Relaxed structures: TiWN2

In TiWN2, every Ti atom was replaced by V or Cr. Each began in the structure of TiWN2, and the atoms and the lattice relaxed within its symmetry.

TiWN2 (Pmm2), relaxed in r2SCAN (VASP):
{"group": "Pmm2", "cell": {"a": 2.79, "b": 2.863, "c": 4.949}, "sites": [["N", "1a", 0, 0, 0.6688], ["N", "1b", 0, 0.5, 0.1676], ["Ti", "1d", 0.5, 0.5, 0.5012], ["W", "1c", 0.5, 0, 0.9958]]}

TiWN2 (Pmm2), relaxed in LDA (VASP):
{"group": "Pmm2", "cell": {"a": 2.757, "b": 2.829, "c": 4.891}, "sites": [["N", "1a", 0, 0, 0.6675], ["N", "1b", 0, 0.5, 0.1685], ["Ti", "1d", 0.5, 0.5, 0.5016], ["W", "1c", 0.5, 0, 0.9957]]}

TiWN2 (Pmm2), relaxed in SCAN+rVV10 (VASP):
{"group": "Pmm2", "cell": {"a": 2.781, "b": 2.851, "c": 4.929}, "sites": [["N", "1a", 0, 0, 0.6688], ["N", "1b", 0, 0.5, 0.1678], ["Ti", "1d", 0.5, 0.5, 0.5011], ["W", "1c", 0.5, 0, 0.9957]]}

VWN2 (Pmm2), relaxed in r2SCAN (VASP):
{"group": "Pmm2", "cell": {"a": 2.761, "b": 2.817, "c": 4.853}, "sites": [["N", "1a", 0, 0, 0.6613], ["N", "1b", 0, 0.5, 0.1728], ["V", "1d", 0.5, 0.5, 0.5038], ["W", "1c", 0.5, 0, 0.9954]]}

VWN2 (Pmm2), relaxed in SCAN+rVV10 (VASP):
{"group": "Pmm2", "cell": {"a": 2.75, "b": 2.804, "c": 4.828}, "sites": [["N", "1a", 0, 0, 0.6605], ["N", "1b", 0, 0.5, 0.1731], ["V", "1d", 0.5, 0.5, 0.5044], ["W", "1c", 0.5, 0, 0.9953]]}

CrWN2 (Pmm2), relaxed in r2SCAN (VASP):
{"group": "Pmm2", "cell": {"a": 2.757, "b": 2.787, "c": 4.803}, "sites": [["Cr", "1d", 0.5, 0.5, 0.5102], ["N", "1a", 0, 0, 0.6588], ["N", "1b", 0, 0.5, 0.1716], ["W", "1c", 0.5, 0, 0.9927]]}

CrWN2 (Pmm2), relaxed in LDA (VASP):
{"group": "Pmm2", "cell": {"a": 2.725, "b": 2.759, "c": 4.744}, "sites": [["Cr", "1d", 0.5, 0.5, 0.5076], ["N", "1a", 0, 0, 0.6573], ["N", "1b", 0, 0.5, 0.1744], ["W", "1c", 0.5, 0, 0.994]]}

CrWN2 (Pmm2), relaxed in SCAN+rVV10 (VASP):
{"group": "Pmm2", "cell": {"a": 2.749, "b": 2.772, "c": 4.779}, "sites": [["Cr", "1d", 0.5, 0.5, 0.5105], ["N", "1a", 0, 0, 0.6582], ["N", "1b", 0, 0.5, 0.172], ["W", "1c", 0.5, 0, 0.9926]]}
